Trigonal Mg2Y3Ga from first principles

This crystal was built from Mg2Y3Al (P-3m1) by replacing Al by Ga.

Method
Structure relaxed by r2SCAN in the program VASP. Relaxed separately: the hybrid HSE06 (VASP), PBEsol (VASP) and the machine-learned potential SevenNet-l3i5.

Computing times, on virtual CPUs of a shared Intel Xeon server
Method | k-points | One run
r2SCAN (VASP) | 8×8×6 | 3.9 min on 1 CPU
PBEsol (VASP) | 8×8×6 | 89 s on 1 CPU
r2SCAN+rVV10 (VASP) | 8×8×6 | 8 min on 1 CPU
mBEEF (VASP) | 8×8×6 | 3.2 min on 2 CPUs
HSE06 (VASP) | 6×6×6 | 8.6 min on 16 CPUs
SevenNet-l3i5 | n/a | under 1 s on 1 CPU
One run is the wall time to compute the 6-atom cell from scratch, at fixed geometry with those k-points, plus any analysis of its bands, orbitals and charges, which differs between methods. HSE06 (VASP) takes its exact exchange from every second k-point along each axis.

HSE06 tends to make a metal's bands too wide and its moments too large, so a GGA is often nearer to measurement. The density of states is a broadened average over interpolated bands, and can be 20% or more from the value at the Fermi level itself.

Structure
data_Mg2Y3Ga
_symmetry_space_group_name_H-M 'P-3m1'
_symmetry_Int_Tables_number 164
_cell_length_a 5.244
_cell_length_b 5.244
_cell_length_c 6.444
_cell_angle_alpha 90
_cell_angle_beta 90
_cell_angle_gamma 120
loop_
_atom_site_label
_atom_site_fract_x
_atom_site_fract_y
_atom_site_fract_z
Mg1 0.6667 0.3333 0.1459
Ga1 0 0 0.5
Y1 0 0 0
Y2 0.3333 0.6667 0.3475

Properties
Formation energy (eV/atom): r2SCAN gives −0.318, HSE06 gives −0.334, PBEsol gives −0.280, SevenNet-l3i5 gives −0.292
Volume per atom (Å³): r2SCAN gives 25.58, HSE06 gives 25.59, PBEsol gives 24.61, SevenNet-l3i5 gives 25.48
Bulk modulus (GPa): r2SCAN gives 52, PBEsol gives 52, SevenNet-l3i5 gives 48
Density of states at E_F (states/eV per atom): r2SCAN gives 0.84, HSE06 gives 0.61, PBEsol gives 0.98
Shear modulus (GPa): r2SCAN gives 34, PBEsol gives 30, SevenNet-l3i5 gives 18
Debye temperature from elasticity (K): r2SCAN gives 320, PBEsol gives 300, SevenNet-l3i5 gives 234
Highest phonon at Γ (cm⁻¹): PBEsol gives 246, SevenNet-l3i5 gives 198

It has no band gap in r2SCAN, and the states at the Fermi level are mainly Y d. It has none in HSE06 either.

Stability
At 0 K, PBEsol finds no imaginary vibration at the zone centre.